Relaxed structures: NiMn

Hydrostatic pressure was applied to NiMn. The atoms and the lattice relaxed at each pressure.

NiMn (Pm-3m), at 4 GPa, spin-polarized, relaxed in PBEsol (VASP):
{"group": "Pm-3m", "cell": {"a": 2.849}, "sites": [["Mn", "1a", 0, 0, 0], ["Ni", "1b", 0.5, 0.5, 0.5]]}

NiMn (Pm-3m), at 8 GPa, spin-polarized, relaxed in PBEsol (VASP):
{"group": "Pm-3m", "cell": {"a": 2.831}, "sites": [["Mn", "1a", 0, 0, 0], ["Ni", "1b", 0.5, 0.5, 0.5]]}

NiMn (Pm-3m), at 16 GPa, spin-polarized, relaxed in PBEsol (VASP):
{"group": "Pm-3m", "cell": {"a": 2.798}, "sites": [["Mn", "1a", 0, 0, 0], ["Ni", "1b", 0.5, 0.5, 0.5]]}
